Crystal record: ScZrSi2As2 (P4mm)

ScZrSi2As2 was modelled from HfZrGe2As2 (P4mm) by replacing Hf by Sc, then replacing Ge by Si.

r2SCAN: meta-GGA DFT (our DFT code), gave the structure
HSE06: hybrid DFT (our DFT code), relaxed for itself
PBEsol: plane-wave DFT (our DFT code), relaxed for itself
PET-MAD-S 1.6: machine-learned potential, relaxed for itself

Computing times, on virtual CPUs of a shared AMD EPYC server
Method | k-points | One run
r2SCAN (our DFT code) | 10×10×4 | 54 s on 1 CPU
r2SCAN (VASP) | 10×10×4 | not given
PBEsol (our DFT code) | 10×10×4 | 35 s on 1 CPU
r2SCAN+SOC (our DFT code) | 10×10×4 | 2.2 min on 1 CPU
HISS (our DFT code) | 8×8×3 | 1.7 min on 2 CPUs
HSE06 (our DFT code) | 8×8×3 | 85 s on 2 CPUs
PET-MAD-S 1.6 | n/a | under 1 s on 1 CPU
One run is the wall time to compute the 6-atom cell from scratch, at fixed geometry with those k-points, plus any analysis of its bands, orbitals and charges, which differs between methods.

HSE06 tends to make a metal's bands too wide and its moments too large, so a GGA is often nearer to measurement. The density of states is a broadened average over interpolated bands, and can be 20% or more from the value at the Fermi level itself.

Property | r2SCAN | HSE06 | PBEsol | PET-MAD-S 1.6
Formation energy (eV/atom) | −0.715 | −0.721 | −0.738 | −0.753
Volume per atom (Å³) | 18.26 | 18.08 | 17.70 | 18.28
Bulk modulus (GPa) | n/a | 108 | 112 | 97
Density of states at E_F (states/eV per atom) | 0.50 | 0.38 | 0.51 | n/a
Shear modulus (GPa) | n/a | 54 | 56 | 33
Debye temperature from elasticity (K) | n/a | 405 | 411 | 320
Highest phonon at Γ (cm⁻¹) | 276 | 296 | 308 | 272

It has no band gap in r2SCAN. It has none in HISS or HSE06 either.

At 0 K, r2SCAN finds no imaginary vibration at the zone centre.

The crystal is tetragonal (P4mm). Its primitive cell in fractional coordinates:
a, b, c = 3.61, 3.61, 8.41 Å; α, β, γ = 90°, 90°, 90°
Si 0.5 0 0.7274
Si 0 0.5 0.7274
As 0 0 0.3502
As 0.5 0.5 0.1175
Zr 0.5 0.5 0.4625
Sc 0 0 0.9967